Relaxed structures: Ta2WMo2C5

In Ta2WMo2C5, one W atom in 4 was replaced by Fe or Bi. All runs used one cell of 40 atoms, in which the atoms and the lattice relaxed.

Fe substituting for W in Ta2WMo2C5 (P3m1), 1 in 4, relaxed in PBEsol (VASP):
{"group": "P3m1", "cell": {"a": 5.867, "c": 14.137}, "sites": [["C", "1c", "2/3", "1/3", 0.0912], ["C", "1c", "2/3", "1/3", 0.2994], ["C", "1c", "2/3", "1/3", 0.5082], ["C", "1c", "2/3", "1/3", 0.7021], ["C", "1c", "2/3", "1/3", 0.8995], ["C", "3d", 0.1656, 0.3311, 0.0896], ["C", "3d", 0.1659, 0.3317, 0.299], ["C", "3d", 0.1659, 0.3319, 0.7035], ["C", "3d", 0.1664, 0.3328, 0.8998], ["C", "3d", 0.1665, 0.3329, 0.508], ["Fe", "1a", 0, 0, 0.9966], ["Mo", "1a", 0, 0, 0.6031], ["Mo", "1a", 0, 0, 0.8025], ["Mo", "3d", 0.5, 0, 0.6029], ["Mo", "3d", 0.501, 0.002, 0.8003], ["Ta", "1a", 0, 0, 0.1963], ["Ta", "1a", 0, 0, 0.4006], ["Ta", "3d", 0.0006, 0.5003, 0.4014], ["Ta", "3d", 0.5008, 0.0016, 0.1986], ["W", "3d", 0.0033, 0.5017, 0.9971]]}

Bi substituting for W in Ta2WMo2C5 (P3m1), 1 in 4, relaxed in PBEsol (VASP):
{"group": "P3m1", "cell": {"a": 5.947, "c": 14.231}, "sites": [["Bi", "1a", 0, 0, 0.9986], ["C", "1c", "2/3", "1/3", 0.0904], ["C", "1c", "2/3", "1/3", 0.3044], ["C", "1c", "2/3", "1/3", 0.5074], ["C", "1c", "2/3", "1/3", 0.6978], ["C", "1c", "2/3", "1/3", 0.898], ["C", "3d", 0.166, 0.3319, 0.5079], ["C", "3d", 0.1666, 0.3331, 0.7011], ["C", "3d", 0.167, 0.3341, 0.3011], ["C", "3d", 0.1818, 0.3635, 0.8895], ["C", "3d", 0.1849, 0.3698, 0.1009], ["Mo", "1a", 0, 0, 0.6021], ["Mo", "1a", 0, 0, 0.7983], ["Mo", "3d", 0.5002, 0.0005, 0.6019], ["Mo", "3d", 0.5007, 0.0013, 0.7979], ["Ta", "1a", 0, 0, 0.2036], ["Ta", "1a", 0, 0, 0.4024], ["Ta", "3d", 0.0012, 0.5006, 0.402], ["Ta", "3d", 0.5026, 0.0051, 0.1997], ["W", "3d", 0.003, 0.5015, 0.997]]}
